Relaxed structures: Mg23MnB8N24

A second Mn atom was put on Mg sites at different distances from the first, in Mn-doped Mg3BN3. All runs used one cell of 56 atoms, in which the atoms and the lattice relaxed.

Mg23MnB8N24 (I4mm), spin-polarized, relaxed in HSE06:
{"group": "I4mm", "cell": {"a": 8.722, "c": 15.686}, "sites": [["B", "8d", 0, 0.2495, 0.2502], ["B", "8d", 0, 0.2506, 0.7496], ["Mg", "2a", 0, 0, 0.1287], ["Mg", "2a", 0, 0, 0.3719], ["Mg", "2a", 0, 0, 0.6291], ["Mg", "4b", 0, 0.5, 0.1286], ["Mg", "4b", 0, 0.5, 0.3716], ["Mg", "8c", 0.2498, 0.2498, 0.3715], ["Mg", "8c", 0.25, 0.25, 0.1284], ["Mg", "8d", 0, 0.2498, 0.5003], ["Mg", "8d", 0, 0.2517, 0.9997], ["Mn", "2a", 0, 0, 0.8726], ["N", "2a", 0, 0, 0.5004], ["N", "2a", 0, 0, 0.9998], ["N", "4b", 0, 0.5, 0.0002], ["N", "8c", 0.2495, 0.2495, 0], ["N", "8d", 0, 0.249, 0.3354], ["N", "8d", 0, 0.2497, 0.1649], ["N", "8d", 0, 0.2499, 0.6643], ["N", "8d", 0, 0.2543, 0.8349]]}

Mg23MnB8N24 (I4mm), spin-polarized, relaxed in PBEsol:
{"group": "I4mm", "cell": {"a": 8.723, "c": 15.637}, "sites": [["B", "8d", 0, 0.2484, 0.7508], ["B", "8d", 0, 0.2493, 0.2497], ["Mg", "2a", 0, 0, 0.1275], ["Mg", "2a", 0, 0, 0.3713], ["Mg", "2a", 0, 0, 0.6308], ["Mg", "4b", 0, 0.5, 0.1293], ["Mg", "4b", 0, 0.5, 0.3706], ["Mg", "8c", 0.2498, 0.2498, 0.8711], ["Mg", "8c", 0.2499, 0.2499, 0.1291], ["Mg", "8d", 0, 0.2497, 0.5005], ["Mg", "8d", 0, 0.2528, 0.9981], ["Mn", "2a", 0, 0, 0.872], ["N", "2a", 0, 0, 0.5008], ["N", "2a", 0, 0, 0.996], ["N", "4b", 0, 0.5, 0.5], ["N", "8c", 0.2493, 0.2493, 0.0002], ["N", "8d", 0, 0.2489, 0.1634], ["N", "8d", 0, 0.2495, 0.3359], ["N", "8d", 0, 0.2502, 0.6645], ["N", "8d", 0, 0.252, 0.8372]]}

Mg23MnB8N24 (I4mm), spin-polarized, relaxed in r2SCAN:
{"group": "I4mm", "cell": {"a": 8.733, "c": 15.648}, "sites": [["B", "8d", 0, 0.2494, 0.2501], ["B", "8d", 0, 0.2501, 0.75], ["Mg", "2a", 0, 0, 0.1286], ["Mg", "2a", 0, 0, 0.3716], ["Mg", "2a", 0, 0, 0.6299], ["Mg", "4b", 0, 0.5, 0.129], ["Mg", "4b", 0, 0.5, 0.3711], ["Mg", "8c", 0.2499, 0.2499, 0.3712], ["Mg", "8c", 0.2499, 0.2499, 0.1288], ["Mg", "8d", 0, 0.2497, 0.5004], ["Mg", "8d", 0, 0.2522, 0.9991], ["Mn", "2a", 0, 0, 0.8724], ["N", "2a", 0, 0, 0.5006], ["N", "2a", 0, 0, 0.9987], ["N", "4b", 0, 0.5, 0.0001], ["N", "8c", 0.2494, 0.2494, 0], ["N", "8d", 0, 0.2491, 0.3357], ["N", "8d", 0, 0.2494, 0.1643], ["N", "8d", 0, 0.25, 0.6642], ["N", "8d", 0, 0.2539, 0.8357]]}

Mg23MnB8N24 (I4mm), spin-polarized, relaxed in r2SCAN+rVV10:
{"group": "I4mm", "cell": {"a": 8.715, "c": 15.616}, "sites": [["B", "8d", 0, 0.2494, 0.25], ["B", "8d", 0, 0.25, 0.75], ["Mg", "2a", 0, 0, 0.1286], ["Mg", "2a", 0, 0, 0.3715], ["Mg", "2a", 0, 0, 0.63], ["Mg", "4b", 0, 0.5, 0.1291], ["Mg", "4b", 0, 0.5, 0.3711], ["Mg", "8c", 0.2499, 0.2499, 0.3711], ["Mg", "8c", 0.25, 0.25, 0.1288], ["Mg", "8d", 0, 0.2498, 0.5004], ["Mg", "8d", 0, 0.2522, 0.9991], ["Mn", "2a", 0, 0, 0.8722], ["N", "2a", 0, 0, 0.5006], ["N", "2a", 0, 0, 0.9985], ["N", "4b", 0, 0.5, 0.0001], ["N", "8c", 0.2494, 0.2494, 0], ["N", "8d", 0, 0.2491, 0.3359], ["N", "8d", 0, 0.2494, 0.1641], ["N", "8d", 0, 0.25, 0.6641], ["N", "8d", 0, 0.2538, 0.836]]}

Mg11MnB4N12 (Cm), close pair, spin-polarized, relaxed in HSE06:
{"group": "Cm", "cell": {"a": 17.824, "b": 8.681, "c": 8.685, "beta": 118.93}, "sites": [["B", "2a", 0.0006, 0.5, 0.5117], ["B", "2a", 0.001, 0, 0.0029], ["B", "2a", 0.0057, 0, 0.5039], ["B", "2a", 0.4952, 0, 0.9831], ["B", "4b", 0.4993, 0.2378, 0.7494], ["B", "4b", 0.4999, 0.2521, 0.2498], ["Mg", "2a", 0.1189, 0.5, 0.3674], ["Mg", "2a", 0.1205, 0, 0.872], ["Mg", "2a", 0.1231, 0, 0.3729], ["Mg", "2a", 0.2461, 0.5, 0.7464], ["Mg", "2a", 0.2522, 0, 0.2527], ["Mg", "2a", 0.2525, 0, 0.7519], ["Mg", "2a", 0.3787, 0.5, 0.13], ["Mg", "2a", 0.3798, 0, 0.1295], ["Mg", "2a", 0.3817, 0.5, 0.6292], ["Mg", "2a", 0.3856, 0, 0.6341], ["Mg", "4b", 0.1194, 0.2527, 0.1203], ["Mg", "4b", 0.1209, 0.25, 0.6211], ["Mg", "4b", 0.2472, 0.2497, 0.9971], ["Mg", "4b", 0.2532, 0.249, 0.5035], ["Mg", "4b", 0.3792, 0.2509, 0.8786], ["Mg", "4b", 0.381, 0.2519, 0.3803], ["Mn", "2a", 0.1104, 0.5, 0.8624], ["Mn", "2a", 0.2484, 0.5, 0.2495], ["N", "2a", 0.0806, 0.5, 0.0903], ["N", "2a", 0.0867, 0.5, 0.5794], ["N", "2a", 0.0868, 0, 0.0897], ["N", "2a", 0.0912, 0, 0.5905], ["N", "2a", 0.2462, 0.5, 0.0098], ["N", "2a", 0.2501, 0, 0.005], ["N", "2a", 0.2502, 0.5, 0.487], ["N", "2a", 0.2528, 0, 0.4982], ["N", "2a", 0.4089, 0, 0.9106], ["N", "2a", 0.4142, 0, 0.4097], ["N", "2a", 0.4152, 0.5, 0.9162], ["N", "2a", 0.4202, 0.5, 0.417], ["N", "4b", 0.0853, 0.2433, 0.8366], ["N", "4b", 0.0855, 0.2475, 0.3364], ["N", "4b", 0.25, 0.2552, 0.7504], ["N", "4b", 0.2502, 0.2633, 0.2501], ["N", "4b", 0.413, 0.2541, 0.6616], ["N", "4b", 0.4141, 0.2519, 0.1633]]}

Mg11MnB4N12 (Cm), close pair, spin-polarized, relaxed in PBEsol:
{"group": "Cm", "cell": {"a": 17.761, "b": 8.663, "c": 8.675, "beta": 118.83}, "sites": [["B", "2a", 0.0016, 0.5, 0.5158], ["B", "2a", 0.0066, 0, 0.505], ["B", "2a", 0.4965, 0, 0.9764], ["B", "2a", 0.4999, 0.5, 0.0018], ["B", "4b", 0.001, 0.2691, 0.7514], ["B", "4b", 0.4989, 0.2526, 0.2489], ["Mg", "2a", 0.1179, 0.5, 0.3663], ["Mg", "2a", 0.1197, 0, 0.8722], ["Mg", "2a", 0.1221, 0, 0.3719], ["Mg", "2a", 0.2449, 0.5, 0.7438], ["Mg", "2a", 0.2521, 0, 0.7514], ["Mg", "2a", 0.2527, 0, 0.2531], ["Mg", "2a", 0.3763, 0.5, 0.1288], ["Mg", "2a", 0.3805, 0, 0.1291], ["Mg", "2a", 0.3826, 0.5, 0.6288], ["Mg", "2a", 0.3861, 0, 0.6342], ["Mg", "4b", 0.1192, 0.2539, 0.1202], ["Mg", "4b", 0.1206, 0.2509, 0.6218], ["Mg", "4b", 0.2458, 0.249, 0.9957], ["Mg", "4b", 0.2532, 0.2489, 0.5035], ["Mg", "4b", 0.38, 0.2505, 0.8787], ["Mg", "4b", 0.3818, 0.2527, 0.3811], ["Mn", "2a", 0.1104, 0.5, 0.8652], ["Mn", "2a", 0.2466, 0.5, 0.25], ["N", "2a", 0.0827, 0.5, 0.0909], ["N", "2a", 0.0867, 0, 0.0889], ["N", "2a", 0.0887, 0.5, 0.5844], ["N", "2a", 0.093, 0, 0.5944], ["N", "2a", 0.2406, 0.5, 0.0052], ["N", "2a", 0.2499, 0.5, 0.4863], ["N", "2a", 0.25, 0, 0.0052], ["N", "2a", 0.2525, 0, 0.4976], ["N", "2a", 0.4093, 0, 0.9096], ["N", "2a", 0.4133, 0.5, 0.9141], ["N", "2a", 0.4144, 0, 0.4095], ["N", "2a", 0.4203, 0.5, 0.4158], ["N", "4b", 0.0855, 0.2481, 0.3371], ["N", "4b", 0.0879, 0.2472, 0.8399], ["N", "4b", 0.2503, 0.2551, 0.7506], ["N", "4b", 0.2506, 0.2647, 0.2506], ["N", "4b", 0.4124, 0.2528, 0.1609], ["N", "4b", 0.4138, 0.2535, 0.6616]]}

Mg11MnB4N12 (Cm), close pair, spin-polarized, relaxed in r2SCAN:
{"group": "Cm", "cell": {"a": 17.8, "b": 8.688, "c": 8.693, "beta": 118.97}, "sites": [["B", "2a", 0.0006, 0, 0.0024], ["B", "2a", 0.0007, 0.5, 0.5119], ["B", "2a", 0.006, 0, 0.5043], ["B", "2a", 0.4955, 0, 0.9816], ["B", "4b", 0.4997, 0.2521, 0.2497], ["B", "4b", 0.4999, 0.2365, 0.7501], ["Mg", "2a", 0.1185, 0.5, 0.3669], ["Mg", "2a", 0.1202, 0, 0.872], ["Mg", "2a", 0.1228, 0, 0.3724], ["Mg", "2a", 0.2457, 0.5, 0.7457], ["Mg", "2a", 0.2524, 0, 0.7518], ["Mg", "2a", 0.2525, 0, 0.253], ["Mg", "2a", 0.3781, 0.5, 0.1298], ["Mg", "2a", 0.3801, 0, 0.1294], ["Mg", "2a", 0.3821, 0.5, 0.6293], ["Mg", "2a", 0.3862, 0, 0.6347], ["Mg", "4b", 0.1193, 0.2531, 0.1202], ["Mg", "4b", 0.1207, 0.2502, 0.6211], ["Mg", "4b", 0.2465, 0.2496, 0.9963], ["Mg", "4b", 0.2532, 0.2489, 0.5036], ["Mg", "4b", 0.3795, 0.2509, 0.8789], ["Mg", "4b", 0.3813, 0.2523, 0.3806], ["Mn", "2a", 0.1097, 0.5, 0.8622], ["Mn", "2a", 0.2478, 0.5, 0.2495], ["N", "2a", 0.0813, 0.5, 0.0904], ["N", "2a", 0.0867, 0, 0.0895], ["N", "2a", 0.0872, 0.5, 0.5808], ["N", "2a", 0.0919, 0, 0.5915], ["N", "2a", 0.2445, 0.5, 0.0077], ["N", "2a", 0.2501, 0, 0.005], ["N", "2a", 0.2501, 0.5, 0.4877], ["N", "2a", 0.2529, 0, 0.4983], ["N", "2a", 0.4088, 0, 0.9105], ["N", "2a", 0.414, 0, 0.4094], ["N", "2a", 0.4145, 0.5, 0.9154], ["N", "2a", 0.4202, 0.5, 0.4168], ["N", "4b", 0.0857, 0.2479, 0.3367], ["N", "4b", 0.0863, 0.2439, 0.8377], ["N", "4b", 0.2501, 0.2551, 0.7504], ["N", "4b", 0.2503, 0.2628, 0.2503], ["N", "4b", 0.4133, 0.2539, 0.6617], ["N", "4b", 0.4137, 0.2522, 0.1627]]}

Mg11MnB4N12 (Cm), close pair, spin-polarized, relaxed in r2SCAN+rVV10:
{"group": "Cm", "cell": {"a": 17.765, "b": 8.669, "c": 8.674, "beta": 118.99}, "sites": [["B", "2a", 0.0007, 0, 0.0024], ["B", "2a", 0.001, 0.5, 0.5141], ["B", "2a", 0.0058, 0, 0.5041], ["B", "2a", 0.4954, 0, 0.9823], ["B", "4b", 0.4996, 0.2521, 0.2496], ["B", "4b", 0.4999, 0.236, 0.7499], ["Mg", "2a", 0.1184, 0.5, 0.3668], ["Mg", "2a", 0.1201, 0, 0.8718], ["Mg", "2a", 0.1227, 0, 0.3724], ["Mg", "2a", 0.2456, 0.5, 0.7454], ["Mg", "2a", 0.2524, 0, 0.2529], ["Mg", "2a", 0.2524, 0, 0.7518], ["Mg", "2a", 0.378, 0.5, 0.1296], ["Mg", "2a", 0.3802, 0, 0.1299], ["Mg", "2a", 0.3822, 0.5, 0.6295], ["Mg", "2a", 0.3862, 0, 0.6345], ["Mg", "4b", 0.1192, 0.253, 0.12], ["Mg", "4b", 0.1206, 0.2502, 0.6209], ["Mg", "4b", 0.2466, 0.2494, 0.9963], ["Mg", "4b", 0.2532, 0.2489, 0.5036], ["Mg", "4b", 0.3796, 0.2509, 0.8789], ["Mg", "4b", 0.3814, 0.252, 0.3808], ["Mn", "2a", 0.1098, 0.5, 0.8616], ["Mn", "2a", 0.248, 0.5, 0.2497], ["N", "2a", 0.0815, 0.5, 0.0903], ["N", "2a", 0.087, 0, 0.0895], ["N", "2a", 0.0877, 0.5, 0.5811], ["N", "2a", 0.0919, 0, 0.5915], ["N", "2a", 0.2444, 0.5, 0.0074], ["N", "2a", 0.2501, 0, 0.0049], ["N", "2a", 0.2501, 0.5, 0.4877], ["N", "2a", 0.2528, 0, 0.4984], ["N", "2a", 0.4086, 0, 0.9104], ["N", "2a", 0.4141, 0, 0.4095], ["N", "2a", 0.4144, 0.5, 0.9154], ["N", "2a", 0.4198, 0.5, 0.4165], ["N", "4b", 0.0858, 0.2479, 0.3366], ["N", "4b", 0.0865, 0.244, 0.8379], ["N", "4b", 0.2501, 0.255, 0.7504], ["N", "4b", 0.2503, 0.2627, 0.2502], ["N", "4b", 0.4131, 0.254, 0.6616], ["N", "4b", 0.4134, 0.2522, 0.1625]]}

Mg11MnB4N12 (I4/mmm), middle pair, spin-polarized, relaxed in HSE06:
{"group": "I4/mmm", "cell": {"a": 8.732, "c": 15.689}, "sites": [["B", "8i", 0, 0.2516, 0], ["B", "8j", 0, 0.2492, 0.5], ["Mg", "4e", 0, 0, 0.3791], ["Mg", "8g", 0, 0.5, 0.1213], ["Mg", "16m", 0.2499, 0.2499, 0.3785], ["Mg", "16n", 0, 0.2515, 0.2499], ["Mn", "4e", 0, 0, 0.1231], ["N", "4d", 0, 0.5, 0.25], ["N", "4e", 0, 0, 0.2504], ["N", "8f", 0.25, 0.25, 0.25], ["N", "16n", 0, 0.2489, 0.4147], ["N", "16n", 0, 0.2541, 0.0853]]}

Mg11MnB4N12 (I4/mmm), middle pair, spin-polarized, relaxed in PBEsol:
{"group": "I4/mmm", "cell": {"a": 8.726, "c": 15.625}, "sites": [["B", "8i", 0, 0.2481, 0], ["B", "8j", 0, 0.2492, 0.5], ["Mg", "4e", 0, 0, 0.3789], ["Mg", "8g", 0, 0.5, 0.1203], ["Mg", "16m", 0.2494, 0.2494, 0.1208], ["Mg", "16n", 0, 0.2523, 0.2489], ["Mn", "4e", 0, 0, 0.1235], ["N", "4d", 0, 0.5, 0.25], ["N", "4e", 0, 0, 0.2481], ["N", "8f", 0.25, 0.25, 0.25], ["N", "16n", 0, 0.2488, 0.4137], ["N", "16n", 0, 0.2523, 0.0865]]}

Mg11MnB4N12 (I4/mmm), middle pair, spin-polarized, relaxed in r2SCAN:
{"group": "I4/mmm", "cell": {"a": 8.741, "c": 15.645}, "sites": [["B", "8i", 0, 0.2508, 0], ["B", "8j", 0, 0.2491, 0.5], ["Mg", "4e", 0, 0, 0.3793], ["Mg", "8g", 0, 0.5, 0.1208], ["Mg", "16m", 0.2499, 0.2499, 0.1211], ["Mg", "16n", 0, 0.2518, 0.2495], ["Mn", "4e", 0, 0, 0.1231], ["N", "4d", 0, 0.5, 0.25], ["N", "4e", 0, 0, 0.2497], ["N", "8f", 0.25, 0.25, 0.25], ["N", "16n", 0, 0.2488, 0.4143], ["N", "16n", 0, 0.2539, 0.0858]]}

Mg11MnB4N12 (I4/mmm), middle pair, spin-polarized, relaxed in r2SCAN+rVV10:
{"group": "I4/mmm", "cell": {"a": 8.723, "c": 15.611}, "sites": [["B", "8i", 0, 0.2506, 0], ["B", "8j", 0, 0.2492, 0.5], ["Mg", "4e", 0, 0, 0.3793], ["Mg", "8g", 0, 0.5, 0.1207], ["Mg", "16m", 0.2499, 0.2499, 0.121], ["Mg", "16n", 0, 0.2519, 0.2494], ["Mn", "4e", 0, 0, 0.123], ["N", "4d", 0, 0.5, 0.25], ["N", "4e", 0, 0, 0.2496], ["N", "8f", 0.25, 0.25, 0.25], ["N", "16n", 0, 0.2488, 0.4141], ["N", "16n", 0, 0.2538, 0.086]]}

Mg11MnB4N12 (Amm2), far pair, spin-polarized, relaxed in HSE06:
{"group": "Amm2", "cell": {"a": 4.366, "b": 8.735, "c": 15.672}, "sites": [["B", "2a", 0, 0, 0.2507], ["B", "2a", 0, 0, 0.7493], ["B", "4e", 0.5, 0.2487, 0.7504], ["Mg", "2a", 0, 0, 0.0007], ["Mg", "2a", 0, 0, 0.4995], ["Mg", "2b", 0.5, 0, 0.3706], ["Mg", "2b", 0.5, 0, 0.6282], ["Mg", "2b", 0.5, 0, 0.8709], ["Mg", "4d", 0, 0.2493, 0.6286], ["Mg", "4d", 0, 0.2499, 0.8716], ["Mg", "4e", 0.5, 0.2481, 0.4998], ["Mn", "2b", 0.5, 0, 0.1274], ["N", "2a", 0, 0, 0.1652], ["N", "2a", 0, 0, 0.3361], ["N", "2a", 0, 0, 0.6641], ["N", "2a", 0, 0, 0.8348], ["N", "2b", 0.5, 0, 0.4994], ["N", "2b", 0.5, 0, 0.9999], ["N", "4d", 0, 0.2489, 0.0001], ["N", "4e", 0.5, 0.2445, 0.6652], ["N", "4e", 0.5, 0.2499, 0.8359]]}

Mg11MnB4N12 (Amm2), far pair, spin-polarized, relaxed in PBEsol:
{"group": "Amm2", "cell": {"a": 4.364, "b": 8.731, "c": 15.571}, "sites": [["B", "2b", 0.5, 0, 0.2495], ["B", "2b", 0.5, 0, 0.7513], ["B", "4d", 0, 0.2495, 0.7505], ["Mg", "2a", 0, 0, 0.1282], ["Mg", "2a", 0, 0, 0.3708], ["Mg", "2a", 0, 0, 0.6314], ["Mg", "2b", 0.5, 0, 0.5011], ["Mg", "2b", 0.5, 0, 0.9964], ["Mg", "4d", 0, 0.247, 0.4988], ["Mg", "4e", 0.5, 0.2498, 0.1294], ["Mg", "4e", 0.5, 0.2498, 0.8708], ["Mn", "2a", 0, 0, 0.8715], ["N", "2a", 0, 0, 0.5008], ["N", "2a", 0, 0, 0.9963], ["N", "2b", 0.5, 0, 0.1628], ["N", "2b", 0.5, 0, 0.336], ["N", "2b", 0.5, 0, 0.6645], ["N", "2b", 0.5, 0, 0.8382], ["N", "4d", 0, 0.2472, 0.3372], ["N", "4d", 0, 0.2487, 0.1637], ["N", "4e", 0.5, 0.2486, 0.0002]]}

Mg11MnB4N12 (Amm2), far pair, spin-polarized, relaxed in r2SCAN:
{"group": "Amm2", "cell": {"a": 4.371, "b": 8.745, "c": 15.616}, "sites": [["B", "2a", 0, 0, 0.2499], ["B", "2a", 0, 0, 0.7496], ["B", "4e", 0.5, 0.249, 0.7502], ["Mg", "2a", 0, 0, 0.0018], ["Mg", "2a", 0, 0, 0.4994], ["Mg", "2b", 0.5, 0, 0.3698], ["Mg", "2b", 0.5, 0, 0.6287], ["Mg", "2b", 0.5, 0, 0.8709], ["Mg", "4d", 0, 0.2496, 0.629], ["Mg", "4d", 0, 0.2498, 0.8711], ["Mg", "4e", 0.5, 0.2476, 0.5003], ["Mn", "2b", 0.5, 0, 0.1278], ["N", "2a", 0, 0, 0.1639], ["N", "2a", 0, 0, 0.3359], ["N", "2a", 0, 0, 0.6639], ["N", "2a", 0, 0, 0.8356], ["N", "2b", 0.5, 0, 0.001], ["N", "2b", 0.5, 0, 0.4993], ["N", "4d", 0, 0.2488, 0], ["N", "4e", 0.5, 0.245, 0.6644], ["N", "4e", 0.5, 0.2495, 0.8362]]}

Mg11MnB4N12 (Amm2), far pair, spin-polarized, relaxed in r2SCAN+rVV10:
{"group": "Amm2", "cell": {"a": 4.361, "b": 8.727, "c": 15.579}, "sites": [["B", "2a", 0, 0, 0.2498], ["B", "2a", 0, 0, 0.7497], ["B", "4e", 0.5, 0.2491, 0.7502], ["Mg", "2a", 0, 0, 0.0019], ["Mg", "2a", 0, 0, 0.4993], ["Mg", "2b", 0.5, 0, 0.3696], ["Mg", "2b", 0.5, 0, 0.6287], ["Mg", "2b", 0.5, 0, 0.871], ["Mg", "4d", 0, 0.2495, 0.6291], ["Mg", "4d", 0, 0.2498, 0.871], ["Mg", "4e", 0.5, 0.2477, 0.5004], ["Mn", "2b", 0.5, 0, 0.1281], ["N", "2a", 0, 0, 0.1635], ["N", "2a", 0, 0, 0.3361], ["N", "2a", 0, 0, 0.6637], ["N", "2a", 0, 0, 0.8359], ["N", "2b", 0.5, 0, 0.0012], ["N", "2b", 0.5, 0, 0.4992], ["N", "4d", 0, 0.2488, 0], ["N", "4e", 0.5, 0.2451, 0.6641], ["N", "4e", 0.5, 0.2494, 0.8364]]}
